Relaxed structures: NbAl3

The amount of In in NbAl3 was varied, by putting it in place of one Nb atom in cells of 36 and 20 atoms. In each cell the atoms and the lattice relaxed.

NbAl3 (I4/mmm), relaxed in r2SCAN+D3(BJ)-ATM:
{"group": "I4/mmm", "cell": {"a": 3.82, "c": 8.545}, "sites": [["Al", "2b", 0, 0, 0.5], ["Al", "4d", 0, 0.5, 0.25], ["Nb", "2a", 0, 0, 0]]}

In substituting for Nb in NbAl3 (I4/mmm), 11.1% In, relaxed in r2SCAN:
{"group": "I4/mmm", "cell": {"a": 11.643, "c": 8.531}, "sites": [["Al", "2b", 0, 0, 0.5], ["Al", "4d", 0, 0.5, 0.25], ["Al", "8h", 0.1718, 0.1718, 0], ["Al", "8j", 0, 0.334, 0.5], ["Al", "16k", 0.1667, 0.3333, 0.25], ["Al", "16n", 0, 0.1719, 0.2518], ["In", "2a", 0, 0, 0], ["Nb", "8h", 0.164, 0.164, 0.5], ["Nb", "8i", 0, 0.3347, 0]]}

In substituting for Nb in NbAl3 (I4/mmm), 11.1% In, relaxed in PBEsol:
{"group": "I4/mmm", "cell": {"a": 11.616, "c": 8.525}, "sites": [["Al", "2b", 0, 0, 0.5], ["Al", "4d", 0, 0.5, 0.25], ["Al", "8h", 0.1718, 0.1718, 0], ["Al", "8j", 0, 0.334, 0.5], ["Al", "16k", 0.1668, 0.3332, 0.25], ["Al", "16n", 0, 0.172, 0.2521], ["In", "2a", 0, 0, 0], ["Nb", "8h", 0.1638, 0.1638, 0.5], ["Nb", "8i", 0, 0.3349, 0]]}

In substituting for Nb in NbAl3 (I4/mmm), 11.1% In, relaxed in r2SCAN+D3(BJ)-ATM:
{"group": "I4/mmm", "cell": {"a": 11.599, "c": 8.497}, "sites": [["Al", "2b", 0, 0, 0.5], ["Al", "4d", 0, 0.5, 0.25], ["Al", "8h", 0.1718, 0.1718, 0], ["Al", "8j", 0, 0.334, 0.5], ["Al", "16k", 0.1667, 0.3333, 0.25], ["Al", "16n", 0, 0.1718, 0.2517], ["In", "2a", 0, 0, 0], ["Nb", "8h", 0.164, 0.164, 0.5], ["Nb", "8i", 0, 0.3347, 0]]}

In substituting for Nb in NbAl3 (I4/mmm), 11.1% In, relaxed in HSE06:
{"group": "I4/mmm", "cell": {"a": 11.634, "c": 8.542}, "sites": [["Al", "2b", 0, 0, 0.5], ["Al", "4d", 0, 0.5, 0.25], ["Al", "8h", 0.1725, 0.1725, 0], ["Al", "8j", 0, 0.3343, 0.5], ["Al", "16k", 0.1668, 0.3332, 0.25], ["Al", "16n", 0, 0.172, 0.2523], ["In", "2a", 0, 0, 0], ["Nb", "8h", 0.1638, 0.1638, 0.5], ["Nb", "8i", 0, 0.3345, 0]]}

In substituting for Nb in NbAl3 (I4/mmm), 11.1% In, relaxed in HISS:
{"group": "I4/mmm", "cell": {"a": 11.604, "c": 8.513}, "sites": [["Al", "2b", 0, 0, 0.5], ["Al", "4d", 0, 0.5, 0.25], ["Al", "8h", 0.1726, 0.1726, 0], ["Al", "8j", 0, 0.3343, 0.5], ["Al", "16k", 0.1668, 0.3332, 0.25], ["Al", "16n", 0, 0.172, 0.2522], ["In", "2a", 0, 0, 0], ["Nb", "8h", 0.1637, 0.1637, 0.5], ["Nb", "8i", 0, 0.3344, 0]]}

In substituting for Nb in NbAl3 (I4/mmm), 20% In, relaxed in r2SCAN:
{"group": "I4/m", "cell": {"a": 8.773, "c": 8.468}, "sites": [["Al", "2b", 0, 0, 0.5], ["Al", "4d", 0, 0.5, 0.25], ["Al", "8h", 0.096, 0.3091, 0], ["Al", "16i", 0.1018, 0.7925, 0.2512], ["In", "2a", 0, 0, 0], ["Nb", "8h", 0.1019, 0.29, 0.5]]}

In substituting for Nb in NbAl3 (I4/mmm), 20% In, relaxed in PBEsol:
{"group": "I4/m", "cell": {"a": 8.76, "c": 8.456}, "sites": [["Al", "2b", 0, 0, 0.5], ["Al", "4d", 0, 0.5, 0.25], ["Al", "8h", 0.0953, 0.31, 0], ["Al", "16i", 0.1018, 0.7923, 0.2514], ["In", "2a", 0, 0, 0], ["Nb", "8h", 0.1023, 0.2886, 0.5]]}

In substituting for Nb in NbAl3 (I4/mmm), 20% In, relaxed in r2SCAN+D3(BJ)-ATM:
{"group": "I4/m", "cell": {"a": 8.739, "c": 8.434}, "sites": [["Al", "2b", 0, 0, 0.5], ["Al", "4d", 0, 0.5, 0.25], ["Al", "8h", 0.0959, 0.3089, 0], ["Al", "16i", 0.1018, 0.7926, 0.2511], ["In", "2a", 0, 0, 0], ["Nb", "8h", 0.1018, 0.2901, 0.5]]}

In substituting for Nb in NbAl3 (I4/mmm), 20% In, relaxed in HSE06:
{"group": "I4/m", "cell": {"a": 8.778, "c": 8.473}, "sites": [["Al", "2b", 0, 0, 0.5], ["Al", "4d", 0, 0.5, 0.25], ["Al", "8h", 0.0954, 0.3108, 0], ["Al", "16i", 0.1019, 0.7922, 0.2518], ["In", "2a", 0, 0, 0], ["Nb", "8h", 0.1029, 0.2887, 0.5]]}

In substituting for Nb in NbAl3 (I4/mmm), 20% In, relaxed in HISS:
{"group": "I4/m", "cell": {"a": 8.749, "c": 8.451}, "sites": [["Al", "2b", 0, 0, 0.5], ["Al", "4d", 0, 0.5, 0.25], ["Al", "8h", 0.0958, 0.3102, 0], ["Al", "16i", 0.1019, 0.7923, 0.2519], ["In", "2a", 0, 0, 0], ["Nb", "8h", 0.1028, 0.2898, 0.5]]}
